Relaxed structures: MgPd5Al4

Biaxial strain was applied to MgPd5Al4 in the (100) plane. Positive strain is tensile. The atoms and the rest of the lattice relaxed, so that the only stress is the imposed one.

MgPd5Al4 (P4/mmm), relaxed in OFR2 (VASP):
{"group": "P4/mmm", "cell": {"a": 3.045, "c": 15.515}, "sites": [["Al", "2g", 0, 0, 0.2058], ["Al", "2g", 0, 0, 0.4022], ["Mg", "1a", 0, 0, 0], ["Pd", "1d", 0.5, 0.5, 0.5], ["Pd", "2h", 0.5, 0.5, 0.1139], ["Pd", "2h", 0.5, 0.5, 0.3057]]}

MgPd5Al4 (P4/mmm), -1% biaxial strain in the (100) plane, relaxed in r2SCAN (VASP):
{"group": "Pmmm", "cell": {"a": 3.027, "b": 3.097, "c": 15.413}, "sites": [["Al", "2q", 0, 0, 0.2054], ["Al", "2q", 0, 0, 0.4022], ["Mg", "1a", 0, 0, 0], ["Pd", "1h", 0.5, 0.5, 0.5], ["Pd", "2t", 0.5, 0.5, 0.1132], ["Pd", "2t", 0.5, 0.5, 0.3056]]}

MgPd5Al4 (P4/mmm), -1% biaxial strain in the (100) plane, relaxed in PBEsol (VASP):
{"group": "Pmmm", "cell": {"a": 3.017, "b": 3.089, "c": 15.387}, "sites": [["Al", "2q", 0, 0, 0.2055], ["Al", "2q", 0, 0, 0.4023], ["Mg", "1a", 0, 0, 0], ["Pd", "1h", 0.5, 0.5, 0.5], ["Pd", "2t", 0.5, 0.5, 0.1138], ["Pd", "2t", 0.5, 0.5, 0.3059]]}

MgPd5Al4 (P4/mmm), -1% biaxial strain in the (100) plane, relaxed in OFR2 (VASP):
{"group": "Pmmm", "cell": {"a": 3.015, "b": 3.087, "c": 15.359}, "sites": [["Al", "2q", 0, 0, 0.2052], ["Al", "2q", 0, 0, 0.4021], ["Mg", "1a", 0, 0, 0], ["Pd", "1h", 0.5, 0.5, 0.5], ["Pd", "2t", 0.5, 0.5, 0.113], ["Pd", "2t", 0.5, 0.5, 0.3055]]}

MgPd5Al4 (P4/mmm), -2% biaxial strain in the (100) plane, relaxed in r2SCAN (VASP):
{"group": "Pmmm", "cell": {"a": 2.996, "b": 3.141, "c": 15.257}, "sites": [["Al", "2q", 0, 0, 0.2047], ["Al", "2q", 0, 0, 0.402], ["Mg", "1a", 0, 0, 0], ["Pd", "1h", 0.5, 0.5, 0.5], ["Pd", "2t", 0.5, 0.5, 0.1123], ["Pd", "2t", 0.5, 0.5, 0.3054]]}

MgPd5Al4 (P4/mmm), -2% biaxial strain in the (100) plane, relaxed in PBEsol (VASP):
{"group": "Pmmm", "cell": {"a": 2.987, "b": 3.134, "c": 15.232}, "sites": [["Al", "2q", 0, 0, 0.2049], ["Al", "2q", 0, 0, 0.4021], ["Mg", "1a", 0, 0, 0], ["Pd", "1h", 0.5, 0.5, 0.5], ["Pd", "2t", 0.5, 0.5, 0.113], ["Pd", "2t", 0.5, 0.5, 0.3056]]}

MgPd5Al4 (P4/mmm), -2% biaxial strain in the (100) plane, relaxed in OFR2 (VASP):
{"group": "Pmmm", "cell": {"a": 2.984, "b": 3.132, "c": 15.204}, "sites": [["Al", "2q", 0, 0, 0.2047], ["Al", "2q", 0, 0, 0.402], ["Mg", "1a", 0, 0, 0], ["Pd", "1h", 0.5, 0.5, 0.5], ["Pd", "2t", 0.5, 0.5, 0.1123], ["Pd", "2t", 0.5, 0.5, 0.3053]]}

MgPd5Al4 (P4/mmm), -3% biaxial strain in the (100) plane, relaxed in r2SCAN (VASP):
{"group": "Pmmm", "cell": {"a": 2.966, "b": 3.19, "c": 15.102}, "sites": [["Al", "2q", 0, 0, 0.2043], ["Al", "2q", 0, 0, 0.402], ["Mg", "1a", 0, 0, 0], ["Pd", "1h", 0.5, 0.5, 0.5], ["Pd", "2t", 0.5, 0.5, 0.1115], ["Pd", "2t", 0.5, 0.5, 0.3052]]}

MgPd5Al4 (P4/mmm), -3% biaxial strain in the (100) plane, relaxed in PBEsol (VASP):
{"group": "Pmmm", "cell": {"a": 2.956, "b": 3.186, "c": 15.077}, "sites": [["Al", "2q", 0, 0, 0.2045], ["Al", "2q", 0, 0, 0.4021], ["Mg", "1a", 0, 0, 0], ["Pd", "1h", 0.5, 0.5, 0.5], ["Pd", "2t", 0.5, 0.5, 0.1123], ["Pd", "2t", 0.5, 0.5, 0.3057]]}

MgPd5Al4 (P4/mmm), -3% biaxial strain in the (100) plane, relaxed in OFR2 (VASP):
{"group": "Pmmm", "cell": {"a": 2.954, "b": 3.187, "c": 15.049}, "sites": [["Al", "2q", 0, 0, 0.204], ["Al", "2q", 0, 0, 0.4021], ["Mg", "1a", 0, 0, 0], ["Pd", "1h", 0.5, 0.5, 0.5], ["Pd", "2t", 0.5, 0.5, 0.1115], ["Pd", "2t", 0.5, 0.5, 0.3053]]}

MgPd5Al4 (P4/mmm), -3% biaxial strain in the (100) plane, other dimensions held, relaxed in r2SCAN (VASP):
{"group": "Pmmm", "cell": {"a": 2.966, "b": 3.058, "c": 15.102}, "sites": [["Al", "2q", 0, 0, 0.2036], ["Al", "2q", 0, 0, 0.4017], ["Mg", "1a", 0, 0, 0], ["Pd", "1h", 0.5, 0.5, 0.5], ["Pd", "2t", 0.5, 0.5, 0.1099], ["Pd", "2t", 0.5, 0.5, 0.304]]}

MgPd5Al4 (P4/mmm), -3% biaxial strain in the (100) plane, other dimensions held, relaxed in PBEsol (VASP):
{"group": "Pmmm", "cell": {"a": 2.956, "b": 3.048, "c": 15.077}, "sites": [["Al", "2q", 0, 0, 0.2038], ["Al", "2q", 0, 0, 0.4017], ["Mg", "1a", 0, 0, 0], ["Pd", "1h", 0.5, 0.5, 0.5], ["Pd", "2t", 0.5, 0.5, 0.1104], ["Pd", "2t", 0.5, 0.5, 0.3042]]}

MgPd5Al4 (P4/mmm), -3% biaxial strain in the (100) plane, other dimensions held, relaxed in OFR2 (VASP):
{"group": "Pmmm", "cell": {"a": 2.954, "b": 3.045, "c": 15.049}, "sites": [["Al", "2q", 0, 0, 0.2034], ["Al", "2q", 0, 0, 0.4017], ["Mg", "1a", 0, 0, 0], ["Pd", "1h", 0.5, 0.5, 0.5], ["Pd", "2t", 0.5, 0.5, 0.1097], ["Pd", "2t", 0.5, 0.5, 0.3039]]}
